Relaxed structures: HgZnSe2

In strained HgZnSe2, one Hg atom in 7 was replaced by Al, Ga or In. All runs used one cell of 28 atoms, in which the atoms and the lattice normal to the strained plane relaxed.

HgZnSe2 (R3m), under -1% of biaxial strain in the (0001) plane ({111} on the underlying cubic axes), relaxed in PBEsol (VASP):
{"group": "R3m", "cell": {"a": 4.108, "c": 20.725}, "sites": [["Hg", "3a", 0, 0, 0.5038], ["Se", "3a", 0, 0, 0.1166], ["Se", "3a", 0, 0, 0.6303], ["Zn", "3a", 0, 0, 0.9993]]}

Al substituting for Hg in HgZnSe2 (R3m), under -1% of biaxial strain in the (0001) plane ({111} on the underlying cubic axes), 1 in 7, relaxed in PBEsol (VASP):
{"group": "R3", "cell": {"a": 10.868, "c": 20.641}, "sites": [["Al", "3a", 0, 0, 0.0681], ["Hg", "9b", 0.0431, 0.2394, 0.7411], ["Hg", "9b", 0.1486, 0.7192, 0.0778], ["Se", "3a", 0, 0, 0.1881], ["Se", "3a", 0, 0, 0.69], ["Se", "9b", 0.0476, 0.239, 0.8688], ["Se", "9b", 0.0519, 0.2351, 0.3522], ["Se", "9b", 0.1391, 0.71, 0.2048], ["Se", "9b", 0.154, 0.7102, 0.6925], ["Zn", "3a", 0, 0, 0.5726], ["Zn", "9b", 0.0489, 0.2372, 0.2342], ["Zn", "9b", 0.1468, 0.7131, 0.5722]]}

Ga substituting for Hg in HgZnSe2 (R3m), under -1% of biaxial strain in the (0001) plane ({111} on the underlying cubic axes), 1 in 7, relaxed in PBEsol (VASP):
{"group": "R3", "cell": {"a": 10.868, "c": 20.648}, "sites": [["Ga", "3a", 0, 0, 0.0681], ["Hg", "9b", 0.0437, 0.2393, 0.7412], ["Hg", "9b", 0.1484, 0.7186, 0.0777], ["Se", "3a", 0, 0, 0.1896], ["Se", "3a", 0, 0, 0.6898], ["Se", "9b", 0.0477, 0.2388, 0.8688], ["Se", "9b", 0.0513, 0.2355, 0.3525], ["Se", "9b", 0.1398, 0.7108, 0.2046], ["Se", "9b", 0.1519, 0.7104, 0.692], ["Zn", "3a", 0, 0, 0.5724], ["Zn", "9b", 0.0483, 0.2366, 0.2345], ["Zn", "9b", 0.1464, 0.7133, 0.572]]}

In substituting for Hg in HgZnSe2 (R3m), under -1% of biaxial strain in the (0001) plane ({111} on the underlying cubic axes), 1 in 7, relaxed in PBEsol (VASP):
{"group": "R3", "cell": {"a": 10.868, "c": 20.876}, "sites": [["Hg", "9b", 0.0414, 0.2355, 0.7429], ["Hg", "9b", 0.1482, 0.7158, 0.0775], ["In", "3a", 0, 0, 0.0693], ["Se", "3a", 0, 0, 0.1972], ["Se", "3a", 0, 0, 0.6885], ["Se", "9b", 0.0477, 0.2384, 0.8687], ["Se", "9b", 0.0491, 0.2367, 0.3532], ["Se", "9b", 0.1414, 0.7143, 0.6886], ["Se", "9b", 0.1419, 0.7128, 0.203], ["Zn", "3a", 0, 0, 0.572], ["Zn", "9b", 0.0484, 0.2389, 0.2365], ["Zn", "9b", 0.1444, 0.714, 0.5706]]}
